Relaxed structures: SnSi5

In SnSi5, a fraction x of the Sn atoms was replaced by C. Every composition used one cell of 24 atoms with 4 of these sites, and the atoms and the lattice relaxed.

SnCSi10 (Pm), relaxed in PBE:
{"group": "Pm", "cell": {"a": 6.65, "b": 3.781, "c": 9.262, "beta": 90.41}, "sites": [["C", "1b", 0.8347, 0.5, 0.0818], ["Si", "1a", 0.3373, 0, 0.8113], ["Si", "1a", 0.6779, 0, 0.4002], ["Si", "1a", 0.7214, 0, 0.1485], ["Si", "1a", 0.988, 0, 0.5175], ["Si", "1a", 0.9927, 0, 0.7698], ["Si", "1b", 0.101, 0.5, 0.1688], ["Si", "1b", 0.1512, 0.5, 0.4233], ["Si", "1b", 0.5033, 0.5, 0.4815], ["Si", "1b", 0.5176, 0.5, 0.7414], ["Si", "1b", 0.8369, 0.5, 0.8704], ["Sn", "1a", 0.3381, 0, 0.0855]]}
